Relaxed structures from a DFT study of C on O's site in Al2O3 (R-3c)

They can include metastable forms, forms that only their symmetry keeps from distorting, and reference structures, such as a clean host or a free molecule. Many lattices were held, and may come from another functional.

A supercell with the defect (32 Al, 1 C and 47 O atoms, charge -2), relaxed in r2SCAN:
80
Lattice="-4.7539 -8.2341 0 -9.5079 0 0 -4.7539 -2.7447 -8.6536" pbc="T T T"
Al -14.265 -8.239 -8.412
Al -9.51 -8.212 -8.426
Al -11.897 -4.103 -8.389
Al -7.114 -4.107 -8.414
O -8.608 -9.559 -7.664
O -11.094 -2.62 -7.651
O -13.332 -9.609 -7.579
O -15.9 -8.34 -7.557
O -11.165 -8.328 -7.593
O -13.534 -6.766 -7.578
O -8.779 -6.733 -7.575
O -10.966 -5.482 -7.559
O -6.224 -5.507 -7.593
O -13.569 -4.272 -7.637
O -8.768 -4.224 -7.578
O -6.385 -2.623 -7.575
Al -11.892 -6.869 -6.722
Al -7.123 -6.86 -6.725
Al -9.513 -2.747 -6.726
Al -4.678 -2.706 -6.695
Al -11.894 -9.615 -6.253
Al -16.641 -9.618 -6.181
Al -9.496 -5.499 -6.243
Al -14.253 -5.448 -6.244
O -14.92 -9.698 -5.419
O -10.335 -9.655 -5.398
O -12.618 -8.134 -5.414
O -7.859 -8.051 -5.414
O -15.171 -6.854 -5.408
O -10.418 -6.871 -5.408
O -12.612 -5.675 -5.403
O -7.863 -5.592 -5.403
O -5.582 -4.071 -5.419
O -10.167 -4.028 -5.397
C -12.812 -2.745 -5.408
O -8.05 -2.745 -5.408
Al -9.499 -8.276 -4.572
Al -14.25 -8.226 -4.573
Al -11.887 -4.107 -4.636
Al -7.14 -4.109 -4.563
Al -11.877 -6.864 -4.091
Al -7.139 -6.854 -4.095
Al -4.678 -2.783 -4.121
Al -9.514 -2.742 -4.09
O -6.213 -8.241 -3.257
O -11.147 -5.381 -3.259
O -10.977 -8.217 -3.224
O -13.532 -6.988 -3.241
O -8.779 -6.955 -3.238
O -6.412 -5.393 -3.223
O -3.854 -4.165 -3.153
O -8.578 -4.114 -3.238
O -11.092 -2.867 -3.164
O -6.384 -2.865 -3.241
O -8.769 -1.264 -3.238
O -4.062 -1.215 -3.179
Al -9.511 -5.484 -2.404
Al -4.756 -5.511 -2.391
Al -7.114 -1.383 -2.402
Al -2.389 -1.386 -2.428
Al -11.895 -4.12 -1.95
Al -14.258 -8.247 -1.926
Al -9.51 -8.225 -1.917
Al -7.122 -4.119 -1.93
O -12.614 -8.353 -1.084
O -7.855 -8.334 -1.071
O -5.493 -6.753 -1.108
O -10.237 -6.739 -1.087
O -12.792 -5.49 -1.081
O -8.049 -5.49 -1.081
O -10.236 -4.242 -1.077
O -5.492 -4.228 -1.056
O -7.855 -2.647 -1.092
O -3.107 -2.628 -1.079
O -10.434 -1.366 -1.084
O -5.68 -1.379 -1.078
Al -11.895 -6.859 -0.213
Al -7.122 -6.86 -0.233
Al -9.51 -2.753 -0.246
Al -4.75 -2.732 -0.237

A supercell with the defect (64 Al, 1 C and 95 O atoms, charge -2), relaxed in r2SCAN:
160
Lattice="9.5079 -5.4894 -4.3268 0 10.9788 -4.3268 9.5079 5.4894 4.3268" pbc="T T T"
O 7.866 5.615 -7.579
Al 9.581 5.539 -6.698
Al 7.112 6.862 -6.257
Al 9.514 2.792 -6.238
Al 11.887 6.847 -6.181
O 8.583 1.371 -5.41
O 11.157 2.556 -5.4
O 8.668 4.162 -5.414
O 6.18 5.489 -5.408
C 10.953 5.489 -5.408
O 4.017 6.753 -5.403
O 8.668 6.817 -5.403
O 13.615 6.771 -5.422
O 6.377 8.359 -5.423
O 11.157 8.423 -5.416
Al 9.51 0.01 -4.569
Al 7.112 4.117 -4.56
Al 11.887 4.132 -4.635
Al 4.745 8.246 -4.566
Al 9.514 8.186 -4.579
Al 14.279 8.24 -4.568
Al 9.496 -2.725 -4.109
Al 7.126 1.372 -4.086
Al 11.882 1.375 -4.086
Al 9.581 5.44 -4.119
Al 4.75 5.495 -4.089
Al 14.259 5.489 -4.087
Al 2.362 9.628 -4.052
Al 7.137 9.601 -4.092
Al 11.874 9.607 -4.095
Al 16.658 9.615 -4.073
O 10.408 -4.064 -3.35
O 7.839 -2.834 -3.276
O 10.231 -1.25 -3.253
O 3.109 2.86 -3.25
O 12.805 8.23 -3.251
O 17.545 8.216 -3.263
O 0.688 9.455 -3.31
O 5.491 9.494 -3.252
O 3.172 11.108 -3.328
O 12.624 -2.842 -3.242
O 8.045 0 -3.245
O 12.809 0 -3.245
O 10.231 1.25 -3.237
O 5.479 1.258 -3.242
O 7.839 2.834 -3.214
O 12.624 2.841 -3.248
O 5.664 4.118 -3.244
O 15.198 4.114 -3.239
O 3.105 5.38 -3.247
O 7.866 5.364 -3.238
O 12.68 5.36 -3.162
O 5.487 6.972 -3.247
O 10.195 7.012 -3.18
O 14.999 6.974 -3.238
O 3.297 8.238 -3.239
O 8.037 8.252 -3.227
O 10.236 9.513 -3.241
O 14.995 9.496 -3.243
O 7.863 11.091 -3.249
O 12.613 11.088 -3.243
O 10.428 12.35 -3.234
O 10.408 4.064 -3.14
Al 7.126 -1.373 -2.403
Al 11.882 -1.375 -2.404
Al 4.753 2.743 -2.4
Al 9.496 2.724 -2.381
Al 14.259 2.749 -2.406
Al 11.87 6.839 -2.438
Al 2.366 6.861 -2.395
Al 7.15 6.853 -2.417
Al 16.645 6.867 -2.398
Al 4.751 10.978 -2.403
Al 9.507 10.976 -2.403
Al 14.258 10.973 -2.401
Al 4.746 0.004 -1.921
Al 9.51 -0.01 -1.921
Al 14.265 0.001 -1.923
Al 2.382 4.115 -1.93
Al 7.14 4.117 -1.924
Al 11.873 4.107 -1.943
Al 16.638 4.117 -1.928
Al 4.771 8.228 -1.922
Al 9.511 8.236 -1.924
Al 14.253 8.222 -1.924
Al 7.133 12.353 -1.922
Al 11.882 12.353 -1.921
O 3.832 -1.377 -1.095
O 8.583 -1.371 -1.08
O 13.355 -1.361 -1.076
O 6.399 -0.104 -1.084
O 11.161 -0.084 -1.085
O 15.911 -0.106 -1.082
O 4.024 1.5 -1.096
O 8.78 1.473 -1.072
O 13.538 1.479 -1.079
O 6.21 2.748 -1.076
O 15.718 2.741 -1.087
O 1.461 2.756 -1.115
O 4.03 4.01 -1.084
O 13.531 3.989 -1.067
O 18.287 4.016 -1.091
O 1.653 5.573 -1.079
O 6.403 5.596 -1.081
O 11.157 5.599 -1.07
O 15.907 5.593 -1.079
O 3.847 6.85 -1.087
O 8.584 6.859 -1.068
O 13.34 6.866 -1.068
O 6.415 8.113 -1.079
O 11.16 8.129 -1.072
O 15.884 8.108 -1.067
O 4.107 9.696 -1.068
O 8.785 9.719 -1.076
O 13.524 9.715 -1.087
O 6.244 10.979 -1.082
O 10.968 10.979 -1.082
O 8.785 12.238 -1.087
O 6.415 13.845 -1.084
O 11.16 13.828 -1.091
O 10.969 2.733 -1.048
O 8.764 3.994 -1.048
Al 2.365 1.383 -0.22
Al 7.13 1.373 -0.235
Al 11.89 1.374 -0.233
Al 16.647 1.373 -0.239
Al 4.757 5.488 -0.24
Al 9.511 5.485 -0.242
Al 14.254 5.485 -0.242
Al 7.133 9.605 -0.241
Al 11.882 9.605 -0.242
Al 9.511 13.722 -0.239
Al 4.752 2.741 0.243
Al 9.515 2.745 0.25
Al 14.261 2.746 0.237
Al 7.136 6.86 0.233
Al 11.885 6.862 0.225
Al 9.507 10.981 0.24
O 5.69 1.375 1.076
O 15.172 1.371 1.081
O 7.865 2.632 1.088
O 12.617 2.629 1.087
O 5.488 4.229 1.081
O 10.238 4.228 1.088
O 14.987 4.231 1.078
O 8.05 5.489 1.082
O 12.802 5.489 1.082
O 5.488 6.75 1.082
O 10.238 6.75 1.076
O 7.865 8.347 1.076
O 10.428 9.608 1.071
O 7.863 10.867 1.086
O 10.236 12.445 1.078
Al 7.136 4.118 1.93
Al 11.885 4.116 1.939
Al 9.515 8.234 1.914
Al 9.511 5.494 2.405
O 8.584 4.119 3.232
O 11.157 5.379 3.234
O 8.764 6.984 3.211

A supercell with the defect (32 Al, 1 C and 47 O atoms, charge -2), relaxed in HSE06:
80
Lattice="-4.7509 -8.2288 0 -9.5018 0 0 -4.7509 -2.7429 -8.6486" pbc="T T T"
Al -14.258 -8.234 -8.407
Al -9.506 -8.206 -8.42
Al -11.89 -4.1 -8.382
Al -7.111 -4.104 -8.409
O -8.604 -9.552 -7.661
O -13.326 -9.603 -7.574
O -15.891 -8.336 -7.551
O -11.16 -8.323 -7.59
O -13.527 -6.762 -7.574
O -8.775 -6.729 -7.571
O -10.961 -5.479 -7.555
O -6.221 -5.503 -7.589
O -13.562 -4.272 -7.634
O -8.763 -4.221 -7.574
O -11.089 -2.62 -7.646
O -6.383 -2.621 -7.571
Al -11.887 -6.865 -6.72
Al -7.119 -6.855 -6.722
Al -9.509 -2.747 -6.723
Al -4.677 -2.703 -6.693
Al -16.631 -9.61 -6.174
Al -11.889 -9.609 -6.249
Al -9.491 -5.496 -6.239
Al -14.246 -5.444 -6.24
O -14.911 -9.693 -5.415
O -10.33 -9.648 -5.396
O -12.611 -8.129 -5.411
O -7.855 -8.045 -5.41
O -10.413 -6.867 -5.406
O -15.163 -6.849 -5.404
O -12.605 -5.673 -5.401
O -7.859 -5.589 -5.4
O -5.58 -4.069 -5.415
O -10.161 -4.025 -5.395
C -12.808 -2.744 -5.404
O -8.047 -2.743 -5.405
Al -9.495 -8.272 -4.571
Al -14.242 -8.219 -4.571
Al -11.88 -4.106 -4.637
Al -7.138 -4.107 -4.561
Al -11.87 -6.861 -4.088
Al -7.136 -6.85 -4.091
Al -4.677 -2.783 -4.116
Al -9.509 -2.74 -4.086
O -6.21 -8.235 -3.256
O -11.141 -5.377 -3.259
O -10.972 -8.212 -3.222
O -13.525 -6.984 -3.239
O -8.775 -6.95 -3.236
O -6.41 -5.39 -3.22
O -8.575 -4.111 -3.237
O -11.087 -2.864 -3.163
O -6.381 -2.863 -3.239
O -8.764 -1.263 -3.236
O -4.061 -1.213 -3.176
O -3.854 -4.163 -3.149
Al -9.507 -5.48 -2.404
Al -4.755 -5.508 -2.39
Al -7.111 -1.382 -2.401
Al -2.389 -1.385 -2.428
Al -14.25 -8.243 -1.924
Al -9.505 -8.22 -1.914
Al -11.89 -4.118 -1.949
Al -7.119 -4.117 -1.928
O -12.607 -8.348 -1.083
O -7.851 -8.329 -1.07
O -10.233 -6.735 -1.085
O -5.491 -6.749 -1.108
O -12.785 -5.486 -1.081
O -8.046 -5.486 -1.081
O -10.231 -4.24 -1.077
O -5.49 -4.226 -1.054
O -7.851 -2.646 -1.092
O -3.107 -2.626 -1.079
O -10.428 -1.365 -1.083
O -5.677 -1.378 -1.077
Al -11.889 -6.854 -0.213
Al -7.119 -6.856 -0.234
Al -9.505 -2.752 -0.247
Al -4.748 -2.729 -0.238

A supercell with the defect (32 Al, 1 C and 47 O atoms, charge -2), relaxed in PBEsol:
80
Lattice="-4.7727 -8.2666 0 -9.5455 0 0 -4.7727 -2.7555 -8.6721" pbc="T T T"
Al -14.323 -8.272 -8.427
Al -9.55 -8.244 -8.441
Al -11.946 -4.118 -8.401
Al -7.144 -4.123 -8.43
O -8.641 -9.596 -7.68
O -13.627 -4.29 -7.654
O -11.139 -2.628 -7.668
O -13.385 -9.648 -7.596
O -15.965 -8.375 -7.572
O -11.212 -8.363 -7.61
O -13.59 -6.79 -7.594
O -8.816 -6.758 -7.592
O -11.009 -5.504 -7.575
O -6.247 -5.528 -7.61
O -8.805 -4.242 -7.595
O -6.413 -2.631 -7.592
Al -11.941 -6.897 -6.739
Al -7.151 -6.885 -6.743
Al -9.552 -2.759 -6.743
Al -4.701 -2.715 -6.712
Al -11.945 -9.653 -6.265
Al -14.31 -5.468 -6.255
Al -9.535 -5.522 -6.254
Al -16.707 -9.654 -6.193
O -14.979 -9.738 -5.431
O -10.376 -9.697 -5.41
O -12.668 -8.165 -5.426
O -7.89 -8.081 -5.426
O -15.234 -6.879 -5.419
O -10.461 -6.9 -5.42
O -12.662 -5.7 -5.414
O -7.894 -5.616 -5.415
O -5.605 -4.084 -5.431
O -10.206 -4.043 -5.408
C -12.866 -2.756 -5.419
O -8.085 -2.756 -5.419
Al -14.308 -8.257 -4.586
Al -9.537 -8.311 -4.585
Al -11.935 -4.126 -4.647
Al -7.172 -4.126 -4.575
Al -11.924 -6.893 -4.097
Al -7.168 -6.881 -4.101
Al -9.553 -2.752 -4.096
Al -4.701 -2.796 -4.127
O -6.237 -8.273 -3.265
O -11.193 -5.401 -3.268
O -11.02 -8.25 -3.23
O -13.587 -7.018 -3.247
O -8.816 -6.985 -3.246
O -6.44 -5.412 -3.23
O -3.869 -4.182 -3.16
O -8.612 -4.13 -3.245
O -11.137 -2.881 -3.17
O -6.411 -2.878 -3.248
O -8.806 -1.267 -3.245
O -4.082 -1.219 -3.185
Al -9.55 -5.506 -2.413
Al -4.777 -5.534 -2.399
Al -7.144 -1.388 -2.409
Al -2.4 -1.393 -2.439
Al -11.944 -4.137 -1.951
Al -14.316 -8.28 -1.927
Al -9.55 -8.257 -1.916
Al -7.152 -4.135 -1.93
O -12.664 -8.388 -1.086
O -7.886 -8.37 -1.074
O -10.279 -6.764 -1.089
O -5.516 -6.778 -1.11
O -12.846 -5.511 -1.084
O -8.085 -5.512 -1.083
O -10.278 -4.262 -1.079
O -5.514 -4.247 -1.058
O -7.887 -2.656 -1.094
O -3.12 -2.637 -1.082
O -10.479 -1.372 -1.087
O -5.706 -1.384 -1.079
Al -9.55 -2.765 -0.251
Al -11.943 -6.885 -0.217
Al -7.152 -6.888 -0.237
Al -4.771 -2.742 -0.241
